Crystal record: HfZrGe2N4 (Pmm2)

HfZrGe2N4 was derived from HfZrTi2N4 (Pmm2; itself made from ZrN by substitution) by replacing Ti by Ge.

PBEsol: plane-wave DFT (VASP), gave the structure
MACE-MPA-0: machine-learned potential, relaxed for itself

Computing times, on virtual CPUs of a shared server
Method | k-points | One run
PBEsol (VASP) | 12×7×7 | 2.1 min on 2 CPUs
MACE-MPA-0 | n/a | under 1 s on 1 CPU
One run is the wall time to compute the 8-atom cell from scratch, at fixed geometry with those k-points, plus any analysis of its bands, orbitals and charges, which differs between methods.

A machine-learned potential finds that this structure, once disturbed, distorts and gains at least 254 meV per atom. The density of states is a broadened average over interpolated bands, and can be 20% or more from the value at the Fermi level itself. The orbitals' densities at the program's own Fermi level add up to more than the PBEsol density of states. Two such values in three are over 10% too low, and some by half.

The crystal is orthorhombic (Pmm2). Its primitive cell in extended XYZ format, in Å:
8
Lattice="3.029 0 0 0 5.8001 0 0 0 5.629" pbc="T T T"
N 0 4.19 5.486
N 0 1.611 5.486
N 1.514 4.181 2.721
N 1.514 1.619 2.721
Ge 1.514 0 4.996
Ge 0 0 2.196
Zr 1.514 2.9 0.861
Hf 0 2.9 3.679

Property | PBEsol | MACE-MPA-0
Formation energy (eV/atom) | −0.525 | −0.419
Volume per atom (Å³) | 12.36 | 12.85
Density of states at E_F (states/eV per atom) | 0.29 | n/a

It has no band gap in PBEsol, and the states at the Fermi level are mainly Zr d, N p and Hf d.

At 0 K, MACE-MPA-0 finds it unstable, with imaginary vibration at the zone centre (down to 205i cm⁻¹).